Trigonal Mg6IrCu2 from first principles

Mg6IrCu2 was derived from Mg6IrRh2 (P-3m1) by replacing Rh by Cu.

We optimised the atoms and lattice with plane-wave r2SCAN in our DFT code, keeping the symmetry. For comparison we relaxed it with the hybrid HSE06 (our DFT code), PBEsol (our DFT code) and the machine-learned potential PET-OMAD-S.

Computing times, on virtual CPUs of a shared AMD EPYC server
Method | k-points | One run
r2SCAN (our DFT code) | 9×9×4 | 66 s on 1 CPU
PBEsol (our DFT code) | 9×9×4 | 35 s on 1 CPU
LAK (VASP) | 9×9×4 | not given
HSE06 (our DFT code) | 9×9×4 | 73 s on 8 CPUs
PET-OMAD-S | n/a | under 1 s on 1 CPU
One run is the wall time to compute the 9-atom cell from scratch, at fixed geometry with those k-points, plus any analysis of its bands, orbitals and charges, which differs between methods.

HSE06 tends to make a metal's bands too wide and its moments too large, so a GGA is often nearer to measurement. The density of states is a broadened average over interpolated bands, and can be 20% or more from the value at the Fermi level itself.

The crystal is trigonal (P-3m1). Its primitive cell in fractional coordinates:
a, b, c = 4.557, 4.557, 8.526 Å; α, β, γ = 90°, 90°, 120°
Mg 0 0 0.3023
Mg 0 0 0.6977
Mg 0.3333 0.6667 0.0894
Mg 0.6667 0.3333 0.9106
Mg 0.3333 0.6667 0.4482
Mg 0.6667 0.3333 0.5518
Cu 0.3333 0.6667 0.7736
Cu 0.6667 0.3333 0.2264
Ir 0 0 0

Property | r2SCAN | HSE06 | PBEsol | PET-OMAD-S
Formation energy (eV/atom) | −0.079 | −0.105 | −0.046 | −0.055
Volume per atom (Å³) | 17.04 | 17.39 | 16.92 | 16.96
Bulk modulus (GPa) | n/a | n/a | 66 | 62
Density of states at E_F (states/eV per atom) | 0.36 | 0.32 | 0.38 | n/a
Highest phonon at Γ (cm⁻¹) | n/a | n/a | 324 | 322

It has no band gap in r2SCAN. It has none in HSE06 either.

At 0 K, PBEsol finds an imaginary vibration in a supercell of 162 atoms, which may only come from too few k-points.